Relaxed structures: SrSnO3

In SrSnO3, every Sr atom was replaced by Mg, Ca, Ba or Pb. Each began in the structure of SrSnO3, and the atoms and the lattice relaxed within its symmetry.

MgSnO3 (Pm-3m), unstable to distortion according to a learned potential, relaxed in PBE (VASP):
{"group": "Pm-3m", "cell": {"a": 4.026}, "sites": [["Mg", "1a", 0, 0, 0], ["O", "3c", 0, 0.5, 0.5], ["Sn", "1b", 0.5, 0.5, 0.5]]}

BaSnO3 (Pm-3m), relaxed in PBE (VASP):
{"group": "Pm-3m", "cell": {"a": 4.189}, "sites": [["Ba", "1a", 0, 0, 0], ["O", "3c", 0, 0.5, 0.5], ["Sn", "1b", 0.5, 0.5, 0.5]]}

CaSnO3 (Pm-3m), held on the lattice of SrSnO3, relaxed in PBE (VASP):
{"group": "Pm-3m", "cell": {"a": 4.112}, "sites": [["Ca", "1a", 0, 0, 0], ["O", "3c", 0, 0.5, 0.5], ["Sn", "1b", 0.5, 0.5, 0.5]]}
